Relaxed structures: LaPt4In

Biaxial strain was applied to LaPt4In in the (001) plane. Positive strain is tensile. The atoms and the rest of the lattice relaxed, so that the only stress is the imposed one.

LaPt4In (F-43m), -1% biaxial strain in the (001) plane, relaxed in PBEsol (VASP):
{"group": "I-4m2", "cell": {"a": 5.345, "c": 7.728}, "sites": [["In", "2c", 0, 0.5, 0.25], ["La", "2a", 0, 0, 0], ["Pt", "8i", 0, 0.2483, 0.6248]]}

LaPt4In (F-43m), -0.5% biaxial strain in the (001) plane, relaxed in PBEsol (VASP):
{"group": "I-4m2", "cell": {"a": 5.372, "c": 7.681}, "sites": [["In", "2c", 0, 0.5, 0.25], ["La", "2a", 0, 0, 0], ["Pt", "8i", 0, 0.2485, 0.6246]]}

LaPt4In (F-43m), +0.5% biaxial strain in the (001) plane, relaxed in PBEsol (VASP):
{"group": "I-4m2", "cell": {"a": 5.426, "c": 7.59}, "sites": [["In", "2c", 0, 0.5, 0.25], ["La", "2a", 0, 0, 0], ["Pt", "8i", 0, 0.2489, 0.6241]]}

LaPt4In (F-43m), +1% biaxial strain in the (001) plane, relaxed in PBEsol (VASP):
{"group": "I-4m2", "cell": {"a": 5.453, "c": 7.545}, "sites": [["In", "2d", 0, 0.5, 0.75], ["La", "2a", 0, 0, 0], ["Pt", "8i", 0, 0.2492, 0.3761]]}

LaPt4In (F-43m), +1% biaxial strain in the (001) plane, other dimensions held, relaxed in PBEsol (VASP):
{"group": "I-4m2", "cell": {"a": 5.453, "c": 7.635}, "sites": [["In", "2d", 0, 0.5, 0.75], ["La", "2a", 0, 0, 0], ["Pt", "8i", 0, 0.2489, 0.3759]]}
